Relaxed structures: TaWCN

Biaxial strain was applied to TaWCN in the (001) plane. Positive strain is tensile. Indices refer to the conventional cell of the ordered crystal (Pmm2). The atoms and the rest of the lattice relaxed, so that the only stress is the imposed one.

TaWCN (Pmm2), -2% biaxial strain in the (001) plane, relaxed in PBEsol (VASP):
{"group": "Pmm2", "cell": {"a": 2.791, "b": 2.862, "c": 5.114}, "sites": [["C", "1b", 0, 0.5, 0.6647], ["N", "1a", 0, 0, 0.1694], ["Ta", "1d", 0.5, 0.5, 0.9994], ["W", "1c", 0.5, 0, 0.4998]]}

TaWCN (Pmm2), -1% biaxial strain in the (001) plane, relaxed in PBEsol (VASP):
{"group": "Pmm2", "cell": {"a": 2.819, "b": 2.891, "c": 5.082}, "sites": [["C", "1b", 0, 0.5, 0.6641], ["N", "1a", 0, 0, 0.1688], ["Ta", "1d", 0.5, 0.5, 0], ["W", "1c", 0.5, 0, 0.5005]]}

TaWCN (Pmm2), +1% biaxial strain in the (001) plane, relaxed in PBEsol (VASP):
{"group": "Pmm2", "cell": {"a": 2.876, "b": 2.95, "c": 5.024}, "sites": [["C", "1b", 0, 0.5, 0.6632], ["N", "1a", 0, 0, 0.168], ["Ta", "1d", 0.5, 0.5, 0.0008], ["W", "1c", 0.5, 0, 0.5013]]}

TaWCN (Pmm2), +2% biaxial strain in the (001) plane, relaxed in PBEsol (VASP):
{"group": "Pmm2", "cell": {"a": 2.905, "b": 2.979, "c": 4.998}, "sites": [["C", "1b", 0, 0.5, 0.6629], ["N", "1a", 0, 0, 0.1678], ["Ta", "1d", 0.5, 0.5, 0.001], ["W", "1c", 0.5, 0, 0.5016]]}

TaWCN (Pmm2), +2% biaxial strain in the (001) plane, other dimensions held, relaxed in PBEsol (VASP):
{"group": "Pmm2", "cell": {"a": 2.905, "b": 2.979, "c": 5.052}, "sites": [["C", "1b", 0, 0.5, 0.6632], ["N", "1a", 0, 0, 0.168], ["Ta", "1d", 0.5, 0.5, 0.0006], ["W", "1c", 0.5, 0, 0.5015]]}
